Magnetic moments of Li2Cr3SbO8 (R-3m)

The starting structure is Materials Project mp-1178030.

VASP relaxed the atoms and the lattice in PBE+U, with PBE PAW potentials (Li_sv, O, Cr_pv, Sb), a 520 eV cutoff, Gaussian smearing of 0.05 eV, U = 3.7 eV on Cr d and 5×5×5 k-points along the computed cell's own vectors. r2SCAN was run once at that geometry, with no U, from the same starting spins. Its potential for Cr has the 3p shell in the core. The spins are collinear and spin–orbit coupling is left out, so no moment has an orbital part. An atom's moment is the part within a sphere round it, so the atoms' moments needn't add up to the cell's. In a test, such moments on V to Ni lay typically 0.2 to 0.4 μB from measured ordered moments. In a test, a search of spin orders like the one below ended with antiparallel spins for three in four known antiferromagnets, and with parallel ones for seven in eight ferromagnets.

Computing times, on virtual CPUs of a shared server
Method | k-points | Work | Runs | Total CPU time
PBE+U (VASP) | 5×5×5 | 1 cell of 28 atoms, relaxed | 7 | 3.2 h
r2SCAN (VASP) | 5×5×5 | 1 cell of 28 atoms, fixed geometry | 1 | 74 min
A total includes any relaxation, mostly from another method's geometry, and further runs for band edges, spin states, other properties or references, whose cells and meshes can differ.

The PBE+U formation energy is against the pure elements, each relaxed by the same method but with no U on Cr. It includes the fitted corrections of Wang et al. (2021) that the Materials Project uses: −0.687 eV for each O and −1.999 eV for each Cr. In a test on known compounds, such values lay typically 0.05 eV per atom from measured enthalpies, and over 0.18 in one case of ten. It doesn't show whether the crystal is stable against other compounds.

Property | Method and value
Net spin moment of the 28-atom cell | PBE+U gives 0.00 μB, r2SCAN gives 0.00 μB
Formation energy | PBE+U gives −2.323 eV/atom
Volume | PBE+U gives 11.13 Å³ per atom

In PBE+U the state given has antiparallel spins that cancel, and a gap at the computed k-points. Its spins started with sizes of 4 μB on Cr. The cell was doubled to hold this order. The crystal was first relaxed from a start with parallel spins, and two other patterns of signs were then tried at that geometry. The lower lay 5 meV per atom of Cr below the first state, so it was relaxed in its turn and is the one given. The first had parallel spins, with a net moment of 18.00 μB for this cell. So small a difference leaves the true order open. The relaxation kept the symmetry of the atoms and their starting spins. Any distortions of under 0.02 Å were then averaged out.

The crystal is trigonal (R-3m). Its 28-atom cell in POSCAR format:
Li2Cr3SbO8
1.0
6.0095 0 0
3.0047 5.2043 0
3.0047 -1.7348 9.9646
Li O Cr Sb
4 16 6 2
Direct
0.1313 0.4344 0.3031
0.8687 0.0656 0.1969
0.1313 0.9344 0.8031
0.8687 0.5656 0.6969
0.2655 0.3672 0.1017
0.7345 0.1328 0.3983
0.2634 0.1419 0.8784
0.7162 0.1419 0.8784
0.2634 0.5947 0.8784
0.7366 0.9053 0.6216
0.2838 0.3581 0.6216
0.7366 0.3581 0.6216
0.2655 0.8672 0.6017
0.7345 0.6328 0.8983
0.2634 0.6419 0.3784
0.7162 0.6419 0.3784
0.2634 0.0947 0.3784
0.7366 0.4053 0.1216
0.2838 0.8581 0.1216
0.7366 0.8581 0.1216
0.5 0.5 0.5
0 0 0.5
0.5 0 0.5
0.5 0 0
0 0.5 0
0.5 0.5 0
0.5 0.25 0.75
0.5 0.75 0.25

Spin moments in μB, in the same order of atoms:
PBE+U: 0.00 0.00 0.00 0.00 0.03 −0.03 0.04 0.04 0.04 −0.04 −0.04 −0.04 −0.03 0.03 −0.04 −0.04 −0.04 0.04 0.04 0.04 2.97 2.97 2.97 −2.97 −2.97 −2.97 0.00 0.00
r2SCAN: 0.00 0.00 0.00 0.00 −0.01 0.01 0.02 0.02 0.02 −0.02 −0.02 −0.02 0.01 −0.01 −0.02 −0.02 −0.02 0.02 0.02 0.02 2.91 2.91 2.91 −2.91 −2.91 −2.91 0.00 0.00